Relaxed structures: Na2PbMnCl6

In Na2PbMnCl6, one Mn atom in 4 was replaced by Cr, Sb or Au. All runs used one cell of 40 atoms, in which the atoms and the lattice relaxed.

Na2PbMnCl6 (R3), spin-polarized, relaxed in SOGGA (VASP):
{"group": "R3", "cell": {"a": 6.875, "c": 18.364}, "sites": [["Cl", "9b", 0.004, 0.7166, 0.3933], ["Cl", "9b", 0.0409, 0.3445, 0.9029], ["Mn", "3a", 0, 0, 0.306], ["Na", "3a", 0, 0, 0.5074], ["Na", "3a", 0, 0, 0], ["Pb", "3a", 0, 0, 0.8009]]}

Cr substituting for Mn in Na2PbMnCl6 (R3), 1 in 4, spin-polarized, relaxed in r2SCAN (our DFT code):
{"group": "R3", "cell": {"a": 13.815, "c": 18.65}, "sites": [["Cl", "9b", 0.0022, 0.6461, 0.3946], ["Cl", "9b", 0.0043, 0.8212, 0.5702], ["Cl", "9b", 0.0052, 0.3217, 0.5703], ["Cl", "9b", 0.0145, 0.8548, 0.2361], ["Cl", "9b", 0.0214, 0.1902, 0.7281], ["Cl", "9b", 0.1453, 0.0047, 0.3914], ["Cl", "9b", 0.1694, 0.4786, 0.728], ["Cl", "9b", 0.1712, 0.1551, 0.9037], ["Cr", "3a", 0, 0, 0.3083], ["Mn", "9b", 0.0002, 0.5005, 0.3062], ["Na", "3a", 0, 0, 0.5047], ["Na", "3a", 0, 0, 0.9978], ["Na", "9b", 0.0018, 0.5, 0.9982], ["Na", "9b", 0.1668, 0.8322, 0.8397], ["Pb", "3a", 0, 0, 0.8001], ["Pb", "9b", 0.0021, 0.5013, 0.801]]}

Cr substituting for Mn in Na2PbMnCl6 (R3), 1 in 4, spin-polarized, relaxed in PBEsol (our DFT code):
{"group": "R3", "cell": {"a": 13.762, "c": 18.431}, "sites": [["Cl", "9b", 0.0053, 0.819, 0.5699], ["Cl", "9b", 0.0064, 0.3194, 0.5699], ["Cl", "9b", 0.0174, 0.8594, 0.2356], ["Cl", "9b", 0.0236, 0.6891, 0.7268], ["Cl", "9b", 0.0245, 0.1899, 0.7271], ["Cl", "9b", 0.1457, 0.0094, 0.3895], ["Cl", "9b", 0.1658, 0.4754, 0.727], ["Cl", "9b", 0.1724, 0.1529, 0.9033], ["Cr", "3a", 0, 0, 0.3079], ["Mn", "9b", 0.0002, 0.5006, 0.3061], ["Na", "3a", 0, 0, 0.0001], ["Na", "3a", 0, 0, 0.5063], ["Na", "9b", 0.0022, 0.5, 0.0006], ["Na", "9b", 0.1669, 0.8319, 0.8414], ["Pb", "3a", 0, 0, 0.801], ["Pb", "9b", 0.002, 0.5011, 0.8018]]}

Cr substituting for Mn in Na2PbMnCl6 (R3), 1 in 4, spin-polarized, relaxed in SOGGA (VASP):
{"group": "R3", "cell": {"a": 13.729, "c": 18.371}, "sites": [["Cl", "9b", 0.0053, 0.8189, 0.5699], ["Cl", "9b", 0.0063, 0.3192, 0.5699], ["Cl", "9b", 0.0177, 0.8597, 0.2354], ["Cl", "9b", 0.0238, 0.6892, 0.7269], ["Cl", "9b", 0.0245, 0.19, 0.7273], ["Cl", "9b", 0.1458, 0.0098, 0.3893], ["Cl", "9b", 0.1657, 0.4753, 0.7271], ["Cl", "9b", 0.1724, 0.1526, 0.9033], ["Cr", "3a", 0, 0, 0.3079], ["Mn", "9b", 0.0003, 0.5005, 0.3065], ["Na", "3a", 0, 0, 0.5061], ["Na", "3a", 0, 0, 0.9999], ["Na", "9b", 0.0022, 0.5001, 0.0003], ["Na", "9b", 0.1668, 0.832, 0.8414], ["Pb", "3a", 0, 0, 0.8011], ["Pb", "9b", 0.0019, 0.5011, 0.8019]]}

Cr substituting for Mn in Na2PbMnCl6 (R3), 1 in 4, spin-polarized, relaxed in r2SCAN+rVV10 (our DFT code):
{"group": "R3", "cell": {"a": 13.709, "c": 18.514}, "sites": [["Cl", "9b", 0.0041, 0.8226, 0.5702], ["Cl", "9b", 0.0046, 0.6479, 0.3951], ["Cl", "9b", 0.0053, 0.3231, 0.5704], ["Cl", "9b", 0.0129, 0.8534, 0.2362], ["Cl", "9b", 0.0198, 0.1911, 0.7287], ["Cl", "9b", 0.1447, 0.0025, 0.3918], ["Cl", "9b", 0.1712, 0.1565, 0.9037], ["Cl", "9b", 0.172, 0.4804, 0.7286], ["Cr", "3a", 0, 0, 0.3085], ["Mn", "9b", 0.0002, 0.5006, 0.3064], ["Na", "3a", 0, 0, 0.5044], ["Na", "3a", 0, 0, 0.9962], ["Na", "9b", 0.0017, 0.4999, 0.9969], ["Na", "9b", 0.1668, 0.8322, 0.8391], ["Pb", "3a", 0, 0, 0.7997], ["Pb", "9b", 0.0024, 0.5013, 0.8007]]}

Sb substituting for Mn in Na2PbMnCl6 (R3), 1 in 4, spin-polarized, relaxed in r2SCAN (our DFT code):
{"group": "R3", "cell": {"a": 13.879, "c": 19.018}, "sites": [["Cl", "9b", 0.0084, 0.8229, 0.5723], ["Cl", "9b", 0.013, 0.3459, 0.2383], ["Cl", "9b", 0.0187, 0.8365, 0.2263], ["Cl", "9b", 0.0217, 0.1889, 0.727], ["Cl", "9b", 0.027, 0.6899, 0.7241], ["Cl", "9b", 0.0332, 0.1597, 0.4081], ["Cl", "9b", 0.1623, 0.4784, 0.7269], ["Cl", "9b", 0.1708, 0.1502, 0.9024], ["Mn", "9b", 0.1637, 0.3357, 0.639], ["Na", "3a", 0, 0, 0.5183], ["Na", "3a", 0, 0, 0.9987], ["Na", "9b", 0.0043, 0.5016, 0.5015], ["Na", "9b", 0.1658, 0.825, 0.3289], ["Pb", "3a", 0, 0, 0.8008], ["Pb", "9b", 0.1685, 0.8284, 0.1324], ["Sb", "3a", 0, 0, 0.3128]]}

Sb substituting for Mn in Na2PbMnCl6 (R3), 1 in 4, spin-polarized, relaxed in PBEsol (our DFT code):
{"group": "R3", "cell": {"a": 13.819, "c": 18.837}, "sites": [["Cl", "9b", 0.0015, 0.3189, 0.5718], ["Cl", "9b", 0.0089, 0.8192, 0.5707], ["Cl", "9b", 0.0176, 0.8407, 0.2285], ["Cl", "9b", 0.0248, 0.1573, 0.4076], ["Cl", "9b", 0.0264, 0.188, 0.725], ["Cl", "9b", 0.0286, 0.6876, 0.7225], ["Cl", "9b", 0.1604, 0.4747, 0.7259], ["Cl", "9b", 0.1717, 0.1481, 0.9019], ["Mn", "9b", 0.165, 0.3356, 0.6386], ["Na", "3a", 0, 0, 0.0003], ["Na", "3a", 0, 0, 0.5196], ["Na", "9b", 0.0047, 0.5025, 0.5023], ["Na", "9b", 0.1668, 0.8256, 0.3312], ["Pb", "3a", 0, 0, 0.8015], ["Pb", "9b", 0.1686, 0.8307, 0.1339], ["Sb", "3a", 0, 0, 0.3121]]}

Sb substituting for Mn in Na2PbMnCl6 (R3), 1 in 4, spin-polarized, relaxed in SOGGA (VASP):
{"group": "R3", "cell": {"a": 13.781, "c": 18.775}, "sites": [["Cl", "9b", 0.0013, 0.3185, 0.5716], ["Cl", "9b", 0.009, 0.8191, 0.5707], ["Cl", "9b", 0.0187, 0.8418, 0.2282], ["Cl", "9b", 0.0262, 0.1573, 0.4078], ["Cl", "9b", 0.0263, 0.188, 0.7251], ["Cl", "9b", 0.0291, 0.6879, 0.7226], ["Cl", "9b", 0.1598, 0.4745, 0.7259], ["Cl", "9b", 0.1716, 0.148, 0.902], ["Mn", "9b", 0.1648, 0.3356, 0.6388], ["Na", "3a", 0, 0, 0.0003], ["Na", "3a", 0, 0, 0.5195], ["Na", "9b", 0.0044, 0.5023, 0.5023], ["Na", "9b", 0.1666, 0.8255, 0.331], ["Pb", "3a", 0, 0, 0.8016], ["Pb", "9b", 0.1691, 0.8303, 0.1338], ["Sb", "3a", 0, 0, 0.3121]]}

Sb substituting for Mn in Na2PbMnCl6 (R3), 1 in 4, spin-polarized, relaxed in r2SCAN+rVV10 (our DFT code):
{"group": "R3", "cell": {"a": 13.751, "c": 18.881}, "sites": [["Cl", "9b", 0.0084, 0.8241, 0.5732], ["Cl", "9b", 0.0117, 0.344, 0.2382], ["Cl", "9b", 0.0192, 0.8374, 0.2255], ["Cl", "9b", 0.0194, 0.1898, 0.7277], ["Cl", "9b", 0.0265, 0.6909, 0.7246], ["Cl", "9b", 0.0395, 0.1624, 0.4096], ["Cl", "9b", 0.1632, 0.4804, 0.7272], ["Cl", "9b", 0.1709, 0.1518, 0.9023], ["Mn", "9b", 0.1632, 0.336, 0.6393], ["Na", "3a", 0, 0, 0.5181], ["Na", "3a", 0, 0, 0.9976], ["Na", "9b", 0.0035, 0.5012, 0.5013], ["Na", "9b", 0.1651, 0.8251, 0.3277], ["Pb", "3a", 0, 0, 0.8002], ["Pb", "9b", 0.1703, 0.8273, 0.1314], ["Sb", "3a", 0, 0, 0.3126]]}

Sb substituting for Mn in Na2PbMnCl6 (R3), 1 in 4, spin-polarized, relaxed in HSE06 (our DFT code):
{"group": "R3", "cell": {"a": 14.002, "c": 19.096}, "sites": [["Cl", "9b", 0.0078, 0.8214, 0.5714], ["Cl", "9b", 0.0146, 0.3474, 0.2381], ["Cl", "9b", 0.0204, 0.8377, 0.2264], ["Cl", "9b", 0.0237, 0.1882, 0.7269], ["Cl", "9b", 0.0276, 0.1557, 0.4059], ["Cl", "9b", 0.0279, 0.6892, 0.7238], ["Cl", "9b", 0.1609, 0.4768, 0.7269], ["Cl", "9b", 0.1698, 0.1484, 0.9021], ["Mn", "9b", 0.1639, 0.3354, 0.6384], ["Na", "3a", 0, 0, 0.0007], ["Na", "3a", 0, 0, 0.5191], ["Na", "9b", 0.0039, 0.5017, 0.5027], ["Na", "9b", 0.1665, 0.825, 0.3308], ["Pb", "3a", 0, 0, 0.8011], ["Pb", "9b", 0.1667, 0.8289, 0.1329], ["Sb", "3a", 0, 0, 0.3127]]}

Au substituting for Mn in Na2PbMnCl6 (R3), 1 in 4, spin-polarized, relaxed in r2SCAN (our DFT code) (doubtful):
{"group": "R3", "cell": {"a": 13.842, "c": 18.742}, "sites": [["Au", "3a", 0, 0, 0.3078], ["Cl", "9b", 0.0002, 0.6447, 0.3934], ["Cl", "9b", 0.0046, 0.3215, 0.5708], ["Cl", "9b", 0.0055, 0.8219, 0.5703], ["Cl", "9b", 0.016, 0.8492, 0.2336], ["Cl", "9b", 0.0219, 0.1897, 0.7278], ["Cl", "9b", 0.1496, 0.0038, 0.3953], ["Cl", "9b", 0.1674, 0.4779, 0.7276], ["Cl", "9b", 0.1712, 0.1539, 0.9035], ["Mn", "9b", 0.0001, 0.5, 0.306], ["Na", "3a", 0, 0, 0.5046], ["Na", "3a", 0, 0, 0.9983], ["Na", "9b", 0.0005, 0.4998, 0.9985], ["Na", "9b", 0.0009, 0.5005, 0.5053], ["Pb", "3a", 0, 0, 0.8004], ["Pb", "9b", 0.0021, 0.5017, 0.8018]]}

Au substituting for Mn in Na2PbMnCl6 (R3), 1 in 4, spin-polarized, relaxed in PBEsol (our DFT code):
{"group": "R3", "cell": {"a": 13.788, "c": 18.538}, "sites": [["Au", "3a", 0, 0, 0.3074], ["Cl", "9b", 0.0061, 0.3187, 0.5706], ["Cl", "9b", 0.0077, 0.8199, 0.5701], ["Cl", "9b", 0.0179, 0.8511, 0.2332], ["Cl", "9b", 0.0253, 0.1889, 0.7265], ["Cl", "9b", 0.0264, 0.6886, 0.7248], ["Cl", "9b", 0.1503, 0.0066, 0.3952], ["Cl", "9b", 0.1623, 0.4736, 0.7258], ["Cl", "9b", 0.1726, 0.1508, 0.9029], ["Mn", "9b", 0.0003, 0.4999, 0.3062], ["Na", "3a", 0, 0, 0.0011], ["Na", "3a", 0, 0, 0.5053], ["Na", "9b", 0.0006, 0.5005, 0.5072], ["Na", "9b", 0.0012, 0.5007, 0.0007], ["Pb", "3a", 0, 0, 0.8014], ["Pb", "9b", 0.0012, 0.5012, 0.8028]]}

Au substituting for Mn in Na2PbMnCl6 (R3), 1 in 4, spin-polarized, relaxed in SOGGA (VASP):
{"group": "R3", "cell": {"a": 13.754, "c": 18.484}, "sites": [["Au", "3a", 0, 0, 0.3073], ["Cl", "9b", 0.0063, 0.3185, 0.5705], ["Cl", "9b", 0.0074, 0.8196, 0.5701], ["Cl", "9b", 0.0189, 0.8526, 0.233], ["Cl", "9b", 0.0252, 0.1891, 0.7269], ["Cl", "9b", 0.0263, 0.6885, 0.725], ["Cl", "9b", 0.1506, 0.0082, 0.3944], ["Cl", "9b", 0.1625, 0.4737, 0.726], ["Cl", "9b", 0.1724, 0.151, 0.9031], ["Mn", "9b", 0.0001, 0.5001, 0.3065], ["Na", "3a", 0, 0, 0.0006], ["Na", "3a", 0, 0, 0.5052], ["Na", "9b", 0.0003, 0.5003, 0.5073], ["Na", "9b", 0.0012, 0.5004, 0.0005], ["Pb", "3a", 0, 0, 0.8014], ["Pb", "9b", 0.0013, 0.5011, 0.8028]]}

Au substituting for Mn in Na2PbMnCl6 (R3), 1 in 4, spin-polarized, relaxed in r2SCAN+rVV10 (our DFT code):
{"group": "R3", "cell": {"a": 13.74, "c": 18.59}, "sites": [["Au", "3a", 0, 0, 0.3082], ["Cl", "9b", 0.0012, 0.1484, 0.3963], ["Cl", "9b", 0.0032, 0.6466, 0.3943], ["Cl", "9b", 0.0041, 0.3229, 0.5708], ["Cl", "9b", 0.0051, 0.823, 0.5702], ["Cl", "9b", 0.0131, 0.8469, 0.2345], ["Cl", "9b", 0.0203, 0.1904, 0.7281], ["Cl", "9b", 0.1707, 0.48, 0.7284], ["Cl", "9b", 0.1712, 0.1551, 0.9033], ["Mn", "9b", 0, 0.4998, 0.3059], ["Na", "3a", 0, 0, 0.5048], ["Na", "3a", 0, 0, 0.9968], ["Na", "9b", 0.0013, 0.5004, 0.5047], ["Na", "9b", 0.1667, 0.3336, 0.3302], ["Pb", "3a", 0, 0, 0.7998], ["Pb", "9b", 0.0022, 0.5017, 0.8009]]}

Au substituting for Mn in Na2PbMnCl6 (R3), 1 in 4, spin-polarized, relaxed in HSE06 (our DFT code):
{"group": "R3", "cell": {"a": 13.953, "c": 18.8}, "sites": [["Au", "3a", 0, 0, 0.3071], ["Cl", "9b", 0.0037, 0.3198, 0.5702], ["Cl", "9b", 0.0043, 0.8198, 0.5697], ["Cl", "9b", 0.0169, 0.8503, 0.2339], ["Cl", "9b", 0.023, 0.6885, 0.7269], ["Cl", "9b", 0.0235, 0.189, 0.7274], ["Cl", "9b", 0.1483, 0.0042, 0.3947], ["Cl", "9b", 0.166, 0.4767, 0.7276], ["Cl", "9b", 0.1703, 0.1524, 0.9031], ["Mn", "9b", 0, 0.5, 0.3052], ["Na", "3a", 0, 0, 0.0001], ["Na", "3a", 0, 0, 0.5064], ["Na", "9b", 0.0009, 0.5002, 0.5062], ["Na", "9b", 0.1664, 0.3335, 0.3334], ["Pb", "3a", 0, 0, 0.8003], ["Pb", "9b", 0.0021, 0.5016, 0.8011]]}
